Relaxed structures: Ge3Si

In Ge3Si, every Si atom was replaced by C or Sn. Each began in the structure of Ge3Si, and the atoms and the lattice relaxed within its symmetry.

Ge3C (P3m1), relaxed in PBE (GPAW):
{"group": "P3m1", "cell": {"a": 3.664, "c": 12.228}, "sites": [["C", "1a", 0, 0, 0.927], ["C", "1c", "2/3", "1/3", 0.1392], ["Ge", "1a", 0, 0, 0.0911], ["Ge", "1a", 0, 0, 0.3915], ["Ge", "1a", 0, 0, 0.5909], ["Ge", "1b", "1/3", "2/3", 0.6758], ["Ge", "1b", "1/3", "2/3", 0.8797], ["Ge", "1c", "2/3", "1/3", 0.3047]]}

Ge3Sn (P3m1), relaxed in PBE (GPAW):
{"group": "P3m1", "cell": {"a": 4.229, "c": 13.887}, "sites": [["Ge", "1a", 0, 0, 0.0925], ["Ge", "1a", 0, 0, 0.4133], ["Ge", "1a", 0, 0, 0.5932], ["Ge", "1b", "1/3", "2/3", 0.6493], ["Ge", "1b", "1/3", "2/3", 0.8304], ["Ge", "1c", "2/3", "1/3", 0.3575], ["Sn", "1a", 0, 0, 0.9009], ["Sn", "1c", "2/3", "1/3", 0.1629]]}
